Relaxed structures: WReO6

Biaxial strain was applied to WReO6 in the (001) plane. Positive strain is tensile. The atoms and the rest of the lattice relaxed, so that the only stress is the imposed one.

WReO6 (P4/mmm), -1.2% biaxial strain in the (001) plane, relaxed in PBE (GPAW) (doubtful):
{"group": "P4/mmm", "cell": {"a": 3.754, "c": 7.616}, "sites": [["O", "2e", 0, 0.5, 0.5], ["O", "2f", 0, 0.5, 0], ["O", "2g", 0, 0, 0.2537], ["Re", "1b", 0, 0, 0.5], ["W", "1a", 0, 0, 0]]}

WReO6 (P4/mmm), -2.4% biaxial strain in the (001) plane, relaxed in PBE (GPAW) (doubtful):
{"group": "P4/mmm", "cell": {"a": 3.708, "c": 7.631}, "sites": [["O", "2e", 0, 0.5, 0.5], ["O", "2f", 0, 0.5, 0], ["O", "2g", 0, 0, 0.2537], ["Re", "1b", 0, 0, 0.5], ["W", "1a", 0, 0, 0]]}

WReO6 (P4/mmm), -3.6% biaxial strain in the (001) plane, relaxed in PBE (GPAW) (doubtful):
{"group": "P4/mmm", "cell": {"a": 3.663, "c": 7.646}, "sites": [["O", "2e", 0, 0.5, 0.5], ["O", "2f", 0, 0.5, 0], ["O", "2g", 0, 0, 0.2536], ["Re", "1b", 0, 0, 0.5], ["W", "1a", 0, 0, 0]]}

WReO6 (P4/mmm), -3.6% biaxial strain in the (001) plane, other dimensions held, relaxed in PBE (GPAW) (doubtful):
{"group": "P4/mmm", "cell": {"a": 3.663, "c": 7.602}, "sites": [["O", "2e", 0, 0.5, 0.5], ["O", "2f", 0, 0.5, 0], ["O", "2g", 0, 0, 0.2536], ["Re", "1b", 0, 0, 0.5], ["W", "1a", 0, 0, 0]]}
